Crystal record: CoPS (Pca21)

The starting structure is a calculated one from the Open Quantum Materials Database.

How was it computed?
Structure relaxed by HSE06 in the program VASP. Relaxed separately: r2SCAN (VASP).

Computing times, on virtual CPUs of a shared AMD EPYC server
Method | k-points | One run
HSE06 (VASP) | 3×3×3 | not given
r2SCAN (VASP) | 5×5×5 | not given
mBEEF (VASP) | 5×5×5 | not given
mBJ (VASP) | 5×5×5 | not given
PBE0 (VASP) | 3×3×3 | not given
RPA@r2SCAN (VASP) | n/a | not given
PBEsol+DMFT (w2dynamics) | 6×6×6 | 7.5 min on 8 CPUs
One run is the wall time to compute the 12-atom cell from scratch, at fixed geometry with those k-points, plus any analysis of its bands, orbitals and charges, which differs between methods. Semilocal runs correct the energies, forces and stresses of HSE06 (VASP) and PBE0 (VASP) for a coarse k-mesh, and a single run's time leaves them out. The RPA's time for a cell covers about twenty starts of its program, on the primitive cell and several k-meshes, which count as one run. DMFT's k-points and times are for primitive cells, which can have fewer atoms, and one run covers its bands and all the iterations of its loop.

The properties listed below are for a state with no moment on Co. The formation energy's elemental references include orthorhombic P and the S8 molecule. Optical values are for the mean permittivity over polarisations, from direct transitions, broadened by 0.1 eV or more, and lack excitons, local fields and phonons. They have a k-mesh of their own (10×10×10), which can leave them a few per cent off. For HSE06 they come from its own bands, often on a coarser mesh. The onset of absorption is not the band gap. In tests on known crystals, it was typically 23% too low in PBEsol and 8% too low in r2SCAN, but 9% too high with the hybrid HSE06. The HSE06 k-mesh is coarse, which can put its gap about 0.05 eV off.

Where are the atoms?
The crystal is orthorhombic (Pca21). Its primitive cell in extended XYZ format, in Å:
12
Lattice="5.3746 0 0 0 5.3966 0 0 0 5.3656" pbc="T T T"
P 0.617 0.708 2.062
P 4.757 4.689 4.745
P 2.07 0.708 4.745
P 3.305 4.689 2.062
S 0.608 3.446 0.598
S 4.767 1.95 3.281
S 2.08 3.446 3.281
S 3.295 1.95 0.598
Co 0.016 1.339 5.365
Co 5.359 4.058 2.682
Co 2.672 1.339 2.682
Co 2.703 4.058 5.365

What is known of its stability?
At 0 K, the machine-learned potential PET-OMat-S finds no imaginary vibration at the zone centre. The RPA's numerical error is about 5 meV per atom in a crystal with a clear gap and 15 in one without, or at times three times that, so it doesn't resolve smaller differences. Its formation energies count from magnetic elements whose own energies can be 0.1 to 0.2 eV per atom off. In RPA@r2SCAN (VASP), at the HSE06 geometry, this crystal's formation energy from the elements is −0.634 eV/atom, and another structure, of space group Pmn21, lies 10 meV/atom higher.

What does the calculation predict?
Method | Band gap (eV) | Formation energy (eV/atom) | Volume per atom (Å³) | Onset of strong absorption (10 per μm), in eV
HSE06 | 2.11 | −0.612 | 12.97 | 2.78
r2SCAN | 1.37 | −0.625 | 13.12 | 1.94

In HSE06 the gap is indirect. PBE0 typically makes a semiconductor's gap 0.5 eV too wide. The hybrid PBE0 in the program VASP disagrees on the band gap, giving 2.77 eV. The Bethe-Salpeter method HSE06+BSE in the program VASP has no result, as it failed a test of convergence. Dynamical mean-field theory (PBEsol+DMFT in w2dynamics; U = 7.3 eV and J = 0.88 eV on Co d; a static U of 2 eV on P p and 3 eV on S p) describes the paramagnet at 600 K. Such results depend on U and J, and a gap is typically 0.6 eV off. The paramagnet is an insulator, whose states are 75% Co d just below the gap and 54% just above. It has a gap of about 1.2 eV and no large unscreened d moment.

What has been measured?
A sample of this composition has been made, with a cell that fits Pa-3 (quoted by Houari et al., 2020).